Relaxed structures: In7GaSe4S4

Biaxial strain was applied to In7GaSe4S4 in the (0001) plane. Positive strain is tensile. Indices refer to the conventional cell of the ordered crystal (P3m1). The atoms and the rest of the lattice relaxed, so that the only stress is the imposed one.

In7GaSe4S4 (P3m1), relaxed in rev-vdW-DF2 (VASP):
{"group": "P3m1", "cell": {"a": 3.935, "c": 33.059}, "sites": [["Ga", "1b", "1/3", "2/3", 0.6721], ["In", "1b", "1/3", "2/3", 0.0792], ["In", "1b", "1/3", "2/3", 0.1639], ["In", "1b", "1/3", "2/3", 0.5923], ["In", "1c", "2/3", "1/3", 0.3395], ["In", "1c", "2/3", "1/3", 0.4243], ["In", "1c", "2/3", "1/3", 0.8262], ["In", "1c", "2/3", "1/3", 0.9111], ["S", "1b", "1/3", "2/3", 0.4597], ["S", "1b", "1/3", "2/3", 0.791], ["S", "1b", "1/3", "2/3", 0.9465], ["S", "1c", "2/3", "1/3", 0.7007], ["Se", "1b", "1/3", "2/3", 0.2986], ["Se", "1c", "2/3", "1/3", 0.0384], ["Se", "1c", "2/3", "1/3", 0.2049], ["Se", "1c", "2/3", "1/3", 0.5516]]}

In7GaSe4S4 (P3m1), -3% biaxial strain in the (0001) plane, relaxed in r2SCAN+D3(BJ) (VASP):
{"group": "P3m1", "cell": {"a": 3.79, "c": 33.744}, "sites": [["Ga", "1b", "1/3", "2/3", 0.6707], ["In", "1b", "1/3", "2/3", 0.0807], ["In", "1b", "1/3", "2/3", 0.1629], ["In", "1b", "1/3", "2/3", 0.5933], ["In", "1c", "2/3", "1/3", 0.3405], ["In", "1c", "2/3", "1/3", 0.4228], ["In", "1c", "2/3", "1/3", 0.8276], ["In", "1c", "2/3", "1/3", 0.9102], ["S", "1b", "1/3", "2/3", 0.4588], ["S", "1b", "1/3", "2/3", "19/24"], ["S", "1b", "1/3", "2/3", 0.9462], ["S", "1c", "2/3", "1/3", 0.6997], ["Se", "1b", "1/3", "2/3", 0.2991], ["Se", "1c", "2/3", "1/3", 0.0394], ["Se", "1c", "2/3", "1/3", 0.2042], ["Se", "1c", "2/3", "1/3", 0.5521]]}

In7GaSe4S4 (P3m1), -3% biaxial strain in the (0001) plane, relaxed in rev-vdW-DF2 (VASP):
{"group": "P3m1", "cell": {"a": 3.817, "c": 33.676}, "sites": [["Ga", "1b", "1/3", "2/3", 0.671], ["In", "1b", "1/3", "2/3", 0.0805], ["In", "1b", "1/3", "2/3", 0.1633], ["In", "1b", "1/3", "2/3", 0.5928], ["In", "1c", "2/3", "1/3", 0.3401], ["In", "1c", "2/3", "1/3", 0.4231], ["In", "1c", "2/3", "1/3", 0.8274], ["In", "1c", "2/3", "1/3", 0.9105], ["S", "1b", "1/3", "2/3", 0.4599], ["S", "1b", "1/3", "2/3", 0.7908], ["S", "1b", "1/3", "2/3", 0.9473], ["S", "1c", "2/3", "1/3", 0.7007], ["Se", "1b", "1/3", "2/3", 0.298], ["Se", "1c", "2/3", "1/3", 0.0384], ["Se", "1c", "2/3", "1/3", 0.2055], ["Se", "1c", "2/3", "1/3", 0.5508]]}

In7GaSe4S4 (P3m1), -1.5% biaxial strain in the (0001) plane, relaxed in r2SCAN+D3(BJ) (VASP):
{"group": "P3m1", "cell": {"a": 3.848, "c": 33.422}, "sites": [["Ga", "1b", "1/3", "2/3", 0.6714], ["In", "1b", "1/3", "2/3", 0.08], ["In", "1b", "1/3", "2/3", 0.1631], ["In", "1b", "1/3", "2/3", 0.5931], ["In", "1c", "2/3", "1/3", 0.3402], ["In", "1c", "2/3", "1/3", 0.4235], ["In", "1c", "2/3", "1/3", 0.827], ["In", "1c", "2/3", "1/3", 0.9104], ["S", "1b", "1/3", "2/3", 0.4588], ["S", "1b", "1/3", "2/3", 0.7917], ["S", "1b", "1/3", "2/3", 0.9458], ["S", "1c", "2/3", "1/3", 0.6998], ["Se", "1b", "1/3", "2/3", 0.2994], ["Se", "1c", "2/3", "1/3", 0.0393], ["Se", "1c", "2/3", "1/3", 0.2039], ["Se", "1c", "2/3", "1/3", 0.5526]]}

In7GaSe4S4 (P3m1), -1.5% biaxial strain in the (0001) plane, relaxed in rev-vdW-DF2 (VASP):
{"group": "P3m1", "cell": {"a": 3.876, "c": 33.379}, "sites": [["Ga", "1b", "1/3", "2/3", 0.6716], ["In", "1b", "1/3", "2/3", 0.0798], ["In", "1b", "1/3", "2/3", 0.1635], ["In", "1b", "1/3", "2/3", 0.5926], ["In", "1c", "2/3", "1/3", 0.3399], ["In", "1c", "2/3", "1/3", 0.4238], ["In", "1c", "2/3", "1/3", 0.8268], ["In", "1c", "2/3", "1/3", 0.9108], ["S", "1b", "1/3", "2/3", 0.4598], ["S", "1b", "1/3", "2/3", 0.7909], ["S", "1b", "1/3", "2/3", 0.9469], ["S", "1c", "2/3", "1/3", 0.7007], ["Se", "1b", "1/3", "2/3", 0.2983], ["Se", "1c", "2/3", "1/3", 0.0383], ["Se", "1c", "2/3", "1/3", 0.2051], ["Se", "1c", "2/3", "1/3", 0.5512]]}

In7GaSe4S4 (P3m1), +1.5% biaxial strain in the (0001) plane, relaxed in r2SCAN+D3(BJ) (VASP):
{"group": "P3m1", "cell": {"a": 3.966, "c": 32.758}, "sites": [["Ga", "1b", "1/3", "2/3", 0.6724], ["In", "1b", "1/3", "2/3", 0.0789], ["In", "1b", "1/3", "2/3", 0.1638], ["In", "1b", "1/3", "2/3", 0.5924], ["In", "1c", "2/3", "1/3", 0.3398], ["In", "1c", "2/3", "1/3", 0.4249], ["In", "1c", "2/3", "1/3", 0.8256], ["In", "1c", "2/3", "1/3", 0.911], ["S", "1b", "1/3", "2/3", 0.4588], ["S", "1b", "1/3", "2/3", 0.7918], ["S", "1b", "1/3", "2/3", 0.9449], ["S", "1c", "2/3", "1/3", 0.6995], ["Se", "1b", "1/3", "2/3", 0.3002], ["Se", "1c", "2/3", "1/3", 0.0394], ["Se", "1c", "2/3", "1/3", 0.2034], ["Se", "1c", "2/3", "1/3", 0.5531]]}

In7GaSe4S4 (P3m1), +1.5% biaxial strain in the (0001) plane, relaxed in rev-vdW-DF2 (VASP):
{"group": "P3m1", "cell": {"a": 3.994, "c": 32.704}, "sites": [["Ga", "1b", "1/3", "2/3", 0.6727], ["In", "1b", "1/3", "2/3", 0.0786], ["In", "1b", "1/3", "2/3", 0.1643], ["In", "1b", "1/3", "2/3", 0.592], ["In", "1c", "2/3", "1/3", 0.3393], ["In", "1c", "2/3", "1/3", 0.4251], ["In", "1c", "2/3", "1/3", 0.8254], ["In", "1c", "2/3", "1/3", 0.9114], ["S", "1b", "1/3", "2/3", 0.4598], ["S", "1b", "1/3", "2/3", 0.791], ["S", "1b", "1/3", "2/3", 0.9461], ["S", "1c", "2/3", "1/3", 0.7005], ["Se", "1b", "1/3", "2/3", 0.2989], ["Se", "1c", "2/3", "1/3", 0.0383], ["Se", "1c", "2/3", "1/3", 0.2048], ["Se", "1c", "2/3", "1/3", 0.5518]]}

In7GaSe4S4 (P3m1), +3% biaxial strain in the (0001) plane, relaxed in r2SCAN+D3(BJ) (VASP):
{"group": "P3m1", "cell": {"a": 4.024, "c": 32.379}, "sites": [["Ga", "1b", "1/3", "2/3", 0.6734], ["In", "1b", "1/3", "2/3", 0.078], ["In", "1b", "1/3", "2/3", 0.1641], ["In", "1b", "1/3", "2/3", 0.5924], ["In", "1c", "2/3", "1/3", 0.3395], ["In", "1c", "2/3", "1/3", 0.4257], ["In", "1c", "2/3", "1/3", 0.8246], ["In", "1c", "2/3", "1/3", 0.9111], ["S", "1b", "1/3", "2/3", 0.4589], ["S", "1b", "1/3", "2/3", 0.7916], ["S", "1b", "1/3", "2/3", 0.9443], ["S", "1c", "2/3", "1/3", 0.6998], ["Se", "1b", "1/3", "2/3", 0.3005], ["Se", "1c", "2/3", "1/3", 0.0391], ["Se", "1c", "2/3", "1/3", 0.2032], ["Se", "1c", "2/3", "1/3", 0.5537]]}

In7GaSe4S4 (P3m1), +3% biaxial strain in the (0001) plane, relaxed in rev-vdW-DF2 (VASP):
{"group": "P3m1", "cell": {"a": 4.053, "c": 32.31}, "sites": [["Ga", "1b", "1/3", "2/3", 0.6739], ["In", "1b", "1/3", "2/3", 0.0776], ["In", "1b", "1/3", "2/3", 0.1645], ["In", "1b", "1/3", "2/3", 0.592], ["In", "1c", "2/3", "1/3", 0.339], ["In", "1c", "2/3", "1/3", 0.426], ["In", "1c", "2/3", "1/3", 0.8244], ["In", "1c", "2/3", "1/3", 0.9116], ["S", "1b", "1/3", "2/3", 0.4599], ["S", "1b", "1/3", "2/3", 0.7907], ["S", "1b", "1/3", "2/3", 0.9456], ["S", "1c", "2/3", "1/3", 0.7009], ["Se", "1b", "1/3", "2/3", 0.2991], ["Se", "1c", "2/3", "1/3", 0.0379], ["Se", "1c", "2/3", "1/3", 0.2045], ["Se", "1c", "2/3", "1/3", 0.5524]]}

In7GaSe4S4 (P3m1), +3% biaxial strain in the (0001) plane, other dimensions held, relaxed in r2SCAN+D3(BJ) (VASP):
{"group": "P3m1", "cell": {"a": 4.024, "c": 33.11}, "sites": [["Ga", "1b", "1/3", "2/3", 0.6725], ["In", "1b", "1/3", "2/3", 0.0789], ["In", "1b", "1/3", "2/3", 0.1634], ["In", "1b", "1/3", "2/3", 0.593], ["In", "1c", "2/3", "1/3", 0.34], ["In", "1c", "2/3", "1/3", 0.4246], ["In", "1c", "2/3", "1/3", 0.8258], ["In", "1c", "2/3", "1/3", 0.9106], ["S", "1b", "1/3", "2/3", 0.4573], ["S", "1b", "1/3", "2/3", 0.7932], ["S", "1b", "1/3", "2/3", 0.9433], ["S", "1c", "2/3", "1/3", 0.6986], ["Se", "1b", "1/3", "2/3", 0.3017], ["Se", "1c", "2/3", "1/3", 0.0407], ["Se", "1c", "2/3", "1/3", 0.2018], ["Se", "1c", "2/3", "1/3", 0.5549]]}

In7GaSe4S4 (P3m1), +3% biaxial strain in the (0001) plane, other dimensions held, relaxed in rev-vdW-DF2 (VASP):
{"group": "P3m1", "cell": {"a": 4.053, "c": 33.058}, "sites": [["Ga", "1b", "1/3", "2/3", 0.6725], ["In", "1b", "1/3", "2/3", 0.0788], ["In", "1b", "1/3", "2/3", 0.164], ["In", "1b", "1/3", "2/3", 0.5922], ["In", "1c", "2/3", "1/3", 0.3395], ["In", "1c", "2/3", "1/3", 0.4248], ["In", "1c", "2/3", "1/3", 0.8257], ["In", "1c", "2/3", "1/3", 0.9112], ["S", "1b", "1/3", "2/3", 0.4582], ["S", "1b", "1/3", "2/3", 0.7925], ["S", "1b", "1/3", "2/3", 0.9447], ["S", "1c", "2/3", "1/3", 0.6993], ["Se", "1b", "1/3", "2/3", 0.3003], ["Se", "1c", "2/3", "1/3", 0.0397], ["Se", "1c", "2/3", "1/3", 0.2033], ["Se", "1c", "2/3", "1/3", 0.5533]]}
